Relaxed structures: Ba2Cu2SSe2

In Ba2Cu2SSe2, a fraction x of the Se atoms was replaced by Te. Every composition used one cell of 7 atoms with 2 of these sites, and the atoms and the lattice relaxed.

Ba2Cu2SSe2 (C2/m), relaxed in vdW-DF-cx (VASP):
{"group": "C2/m", "cell": {"a": 12.131, "b": 4.143, "c": 7.693, "beta": 121.15}, "sites": [["Ba", "4i", 0.0525, 0.5, 0.3118], ["Cu", "4i", 0.2132, 0, 0.0729], ["S", "2a", 0, 0, 0], ["Se", "4i", 0.1822, 0, 0.7181]]}

Ba2Cu2STeSe (Cm), relaxed in PBEsol (our DFT code):
{"group": "Cm", "cell": {"a": 12.358, "b": 4.212, "c": 7.839, "beta": 121.29}, "sites": [["Ba", "2a", 0.0441, 0.5, 0.2877], ["Ba", "2a", 0.4484, 0, 0.683], ["Cu", "2a", 0.212, 0, 0.086], ["Cu", "2a", 0.2959, 0.5, 0.951], ["S", "2a", 0.499, 0.5, 0.9909], ["Se", "2a", 0.3155, 0.5, 0.2804], ["Te", "2a", 0.1851, 0, 0.7211]]}

Ba2Cu2STeSe (Cm), relaxed in vdW-DF-cx (VASP):
{"group": "Cm", "cell": {"a": 12.402, "b": 4.233, "c": 7.847, "beta": 121.2}, "sites": [["Ba", "2a", 0.0439, 0.5, 0.2878], ["Ba", "2a", 0.4489, 0, 0.6828], ["Cu", "2a", 0.2127, 0, 0.086], ["Cu", "2a", 0.2945, 0.5, 0.9506], ["S", "2a", 0.4989, 0.5, 0.9907], ["Se", "2a", 0.3162, 0.5, 0.2843], ["Te", "2a", 0.1849, 0, 0.7177]]}

Ba2Cu2STe2 (C2/m), relaxed in PBEsol (our DFT code):
{"group": "C2/m", "cell": {"a": 12.591, "b": 4.297, "c": 7.989, "beta": 121.12}, "sites": [["Ba", "4i", 0.0414, 0.5, 0.2909], ["Cu", "4i", 0.2046, 0, 0.0647], ["S", "2a", 0, 0, 0], ["Te", "4i", 0.1861, 0, 0.7181]]}
